Relaxed structures: Cu2CoSnS4

In Cu2CoSnS4, one Co atom in 4 was replaced by Cr, Fe or Sb. All runs used one cell of 32 atoms, in which the atoms and the lattice relaxed.

Cu2CoSnS4 (I-42m), spin-polarized, relaxed in r2SCAN:
{"group": "I-42m", "cell": {"a": 5.375, "c": 10.723}, "sites": [["Co", "2a", 0, 0, 0], ["Cu", "4d", 0, 0.5, 0.25], ["S", "8i", 0.2365, 0.2365, 0.8685], ["Sn", "2b", 0, 0, 0.5]]}

Cr substituting for Co in Cu2CoSnS4 (I-42m), 1 in 4, spin-polarized, relaxed in r2SCAN:
{"group": "I-4m2", "cell": {"a": 7.637, "c": 21.466}, "sites": [["Co", "2b", 0, 0, 0.5], ["Co", "2c", 0, 0.5, 0.25], ["Co", "2d", 0, 0.5, 0.75], ["Cr", "2a", 0, 0, 0], ["Cu", "16j", 0.2475, 0.2488, 0.3742], ["S", "8i", 0, 0.2361, 0.4345], ["S", "8i", 0, 0.2439, 0.9319], ["S", "8i", 0, 0.2614, 0.6852], ["S", "8i", 0, 0.2647, 0.1838], ["Sn", "4e", 0, 0, 0.2487], ["Sn", "4f", 0, 0.5, 0]]}

Cr substituting for Co in Cu2CoSnS4 (I-42m), 1 in 4, spin-polarized, relaxed in PBEsol:
{"group": "I-4m2", "cell": {"a": 7.569, "c": 20.998}, "sites": [["Co", "2b", 0, 0, 0.5], ["Co", "2c", 0, 0.5, 0.25], ["Co", "2d", 0, 0.5, 0.75], ["Cr", "2a", 0, 0, 0], ["Cu", "16j", 0.2466, 0.2491, 0.3738], ["S", "8i", 0, 0.2247, 0.4337], ["S", "8i", 0, 0.233, 0.9312], ["S", "8i", 0, 0.2718, 0.6848], ["S", "8i", 0, 0.2745, 0.1839], ["Sn", "4e", 0, 0, 0.249], ["Sn", "4f", 0, 0.5, 0.0016]]}

Fe substituting for Co in Cu2CoSnS4 (I-42m), 1 in 4, spin-polarized, relaxed in r2SCAN:
{"group": "I-4m2", "cell": {"a": 7.625, "c": 21.396}, "sites": [["Co", "2b", 0, 0, 0.5], ["Co", "2c", 0, 0.5, 0.25], ["Co", "2d", 0, 0.5, 0.75], ["Cu", "16j", 0.2489, 0.2499, 0.3747], ["Fe", "2a", 0, 0, 0], ["S", "8i", 0, 0.2365, 0.4342], ["S", "8i", 0, 0.2383, 0.9339], ["S", "8i", 0, 0.2634, 0.6844], ["S", "8i", 0, 0.2634, 0.1843], ["Sn", "4e", 0, 0, 0.25], ["Sn", "4f", 0, 0.5, 0.5001]]}

Fe substituting for Co in Cu2CoSnS4 (I-42m), 1 in 4, spin-polarized, relaxed in PBEsol:
{"group": "I-4m2", "cell": {"a": 7.552, "c": 20.976}, "sites": [["Co", "2b", 0, 0, 0.5], ["Co", "2c", 0, 0.5, 0.25], ["Co", "2d", 0, 0.5, 0.75], ["Cu", "16j", 0.2483, 0.2498, 0.3745], ["Fe", "2a", 0, 0, 0], ["S", "8i", 0, 0.2266, 0.4339], ["S", "8i", 0, 0.2298, 0.933], ["S", "8i", 0, 0.2723, 0.6842], ["S", "8i", 0, 0.2729, 0.184], ["Sn", "4e", 0, 0, 0.2498], ["Sn", "4f", 0, 0.5, 0.0003]]}

Sb substituting for Co in Cu2CoSnS4 (I-42m), 1 in 4, spin-polarized, relaxed in r2SCAN:
{"group": "I-4m2", "cell": {"a": 7.718, "c": 21.667}, "sites": [["Co", "2b", 0, 0, 0.5], ["Co", "2c", 0, 0.5, 0.25], ["Co", "2d", 0, 0.5, 0.75], ["Cu", "16j", 0.24, 0.2459, 0.3714], ["S", "8i", 0, 0.2272, 0.4335], ["S", "8i", 0, 0.2581, 0.6882], ["S", "8i", 0, 0.2655, 0.9226], ["S", "8i", 0, 0.2684, 0.1837], ["Sb", "2a", 0, 0, 0], ["Sn", "4e", 0, 0, 0.2457], ["Sn", "4f", 0, 0.5, 0.0032]]}

Sb substituting for Co in Cu2CoSnS4 (I-42m), 1 in 4, spin-polarized, relaxed in PBEsol:
{"group": "I-4m2", "cell": {"a": 7.66, "c": 21.156}, "sites": [["Co", "2b", 0, 0, 0.5], ["Co", "2c", 0, 0.5, 0.25], ["Co", "2d", 0, 0.5, 0.75], ["Cu", "16j", 0.239, 0.2454, 0.3712], ["S", "8i", 0, 0.2173, 0.4334], ["S", "8i", 0, 0.2655, 0.6885], ["S", "8i", 0, 0.2665, 0.922], ["S", "8i", 0, 0.2777, 0.1832], ["Sb", "2a", 0, 0, 0], ["Sn", "4e", 0, 0, 0.2448], ["Sn", "4f", 0, 0.5, 0.006]]}
